Si3GeS8 (P1)

Si3GeS8 was modelled from SiS2 (P21/c) by replacing 25% of the Si by Ge in an ordered pattern.

We optimised the atoms and lattice with plane-wave r2SCAN+D3(BJ). For comparison we relaxed it with the hybrid HSE06+D3(BJ) and rVV10.

Computing times, on virtual CPUs of a shared AMD EPYC server
Method | k-points | One run
r2SCAN+D3(BJ) | 4×3×4 | 75 s on 1 CPU
rVV10 | 4×3×4 | 42 s on 1 CPU
HSE06+D3(BJ) | 3×2×3 | 98 s on 1 CPU
One run is the wall time to compute the 12-atom cell from scratch, at fixed geometry with those k-points, plus any analysis of its bands, orbitals and charges, which differs between methods. Semilocal runs correct the energies, forces and stresses of HSE06+D3(BJ) for a coarse k-mesh, and a single run's time leaves them out.

The formation energy's elemental references include the S8 molecule. HSE06+D3(BJ): In tests on layered crystals, this functional made a layer's own lattice about 1% too small, and put the layers about 3% too close. The HSE06+D3(BJ) k-mesh is coarse, which can put its gap about 0.05 eV off.

The crystal is triclinic (P1). Its primitive cell in fractional coordinates:
a, b, c = 6.179, 7.886, 5.874 Å; α, β, γ = 89.93°, 103.38°, 89.65°
Ge 0.124 0.1379 0.12
Si 0.8754 0.8616 0.8817
Si 0.8775 0.6349 0.3812
Si 0.1251 0.3687 0.6181
S 0.2289 0.6063 0.5063
S 0.7743 0.3953 0.4883
S 0.7603 0.1 0.9837
S 0.2269 0.886 0.0075
S 0.2575 0.1438 0.5046
S 0.7476 0.8558 0.5106
S 0.7472 0.6405 0.0111
S 0.2553 0.3692 0.9868

Si has 4 S at 2.12 to 2.14 Å; Ge has 4 S at 2.22 to 2.23 Å.

Property | r2SCAN+D3(BJ) | HSE06+D3(BJ) | rVV10
Band gap (eV) | 2.91 | 3.60 | 2.17
Formation energy (eV/atom) | −0.742 | −0.765 | −0.668
Volume per atom (Å³) | 23.20 | 22.19 | 23.51
Bulk modulus (GPa) | n/a | n/a | 20
Harmonic-mean electron mass (m_e) | 1.000 | 0.820 | 0.905
Harmonic-mean hole mass (m_e) | 1.48 | 1.35 | 1.43

In r2SCAN+D3(BJ) the gap is indirect; the valence edge is mainly S p; the conduction edge is mainly S p and Ge s.

At 0 K, r2SCAN+D3(BJ) finds no imaginary vibration at the zone centre.